Relaxed structures: NbWCr2N2

Films of NbWCr2N2 with (100) faces were cut to different thicknesses. Each has the bulk's composition, and bare surfaces. The in-plane lattice was held at the bulk's, and all atoms relaxed.

The (100) surface of NbWCr2N2 (P4/nmm), 4.5 Å film, relaxed in PBE (doubtful):
18
Lattice="2.9978 0 0 0 14.6745 0 0 0 15.9972" pbc="T T F"
N 1.499 2.451 6.409
N 1.499 10.064 6.415
Nb 1.499 12.093 6.545
Cr 1.499 0.558 6.608
W 1.499 4.359 6.73
Cr 1.499 8.242 6.712
Nb 0 2.321 7.999
N 0 5.263 7.999
Cr 0 7.104 7.999
W 0 10.095 7.999
N 0 12.221 7.999
Cr 0 14.187 7.999
W 1.499 4.359 9.268
Cr 1.499 8.242 9.286
Cr 1.499 0.558 9.389
Nb 1.499 12.093 9.452
N 1.499 2.451 9.588
N 1.499 10.064 9.582

The (100) surface of NbWCr2N2 (P4/nmm), 6.0 Å film, relaxed in PBE (doubtful):
24
Lattice="2.9978 0 0 0 14.6745 0 0 0 17.4958" pbc="T T F"
N 1.499 2.316 6.239
Cr 1.499 0.468 6.542
W 1.499 4.216 6.534
N 1.499 9.989 6.633
Nb 1.499 12 6.669
Cr 1.499 8.159 6.818
N 0 5.046 7.669
Nb 0 2.293 7.88
Cr 0 6.863 7.927
Cr 0 14.169 7.899
N 0 12.154 8.072
W 0 9.963 8.215
W 1.499 4.712 9.281
N 1.499 2.52 9.424
Cr 1.499 0.506 9.596
Cr 1.499 7.812 9.569
Nb 1.499 12.382 9.616
N 1.499 9.629 9.827
Cr 0 6.515 10.677
Nb 0 2.675 10.826
N 0 4.686 10.863
W 0 10.458 10.961
Cr 0 14.207 10.954
N 0 12.359 11.257

The (100) surface of NbWCr2N2 (P4/nmm), 7.5 Å film, relaxed in PBE (doubtful):
30
Lattice="2.9978 0 0 0 14.6745 0 0 0 18.9944" pbc="T T F"
N 1.499 2.513 6.266
N 1.499 9.971 6.428
Nb 1.499 11.997 6.53
Cr 1.499 0.701 6.642
W 1.499 4.406 6.58
Cr 1.499 8.098 6.75
N 0 4.859 7.944
Nb 0 2.515 7.972
Cr 0 6.805 8.028
W 0 9.839 7.974
N 0 12.073 7.972
Cr 0 14.138 7.99
Cr 1.499 0.685 9.497
N 1.499 2.756 9.497
W 1.499 5.011 9.497
Cr 1.499 8.06 9.497
N 1.499 10.063 9.497
Nb 1.499 12.368 9.497
Nb 0 2.515 11.023
N 0 4.859 11.05
Cr 0 6.805 10.966
W 0 9.839 11.02
N 0 12.073 11.022
Cr 0 14.138 11.004
Cr 1.499 8.098 12.244
Cr 1.499 0.701 12.352
W 1.499 4.406 12.414
Nb 1.499 11.997 12.465
N 1.499 9.971 12.567
N 1.499 2.513 12.729

The (100) surface of NbWCr2N2 (P4/nmm), 9.0 Å film, relaxed in PBE (doubtful):
36
Lattice="2.9978 0 0 0 14.6745 0 0 0 20.493" pbc="T T F"
N 1.499 2.477 6.249
N 1.499 9.931 6.402
Nb 1.499 11.965 6.539
W 1.499 4.363 6.594
Cr 1.499 0.663 6.658
Cr 1.499 8.059 6.769
N 0 4.836 7.948
W 0 9.785 7.94
Nb 0 2.466 7.95
Cr 0 6.765 8.006
N 0 12.015 7.957
Cr 0 14.084 7.953
Cr 1.499 0.637 9.544
N 1.499 2.709 9.523
W 1.499 4.977 9.521
N 1.499 10.012 9.519
Nb 1.499 12.324 9.491
Cr 1.499 8.012 9.56
Cr 0 6.663 10.933
Cr 0 14.038 10.949
Nb 0 2.35 11.002
N 0 4.663 10.974
W 0 9.697 10.972
N 0 11.965 10.97
Cr 1.499 0.591 12.54
N 1.499 2.66 12.536
Cr 1.499 7.91 12.487
N 1.499 9.838 12.545
Nb 1.499 12.208 12.543
W 1.499 4.89 12.553
Cr 0 6.615 13.724
Cr 0 14.012 13.835
W 0 10.312 13.899
Nb 0 2.709 13.954
N 0 4.743 14.091
N 0 12.197 14.244
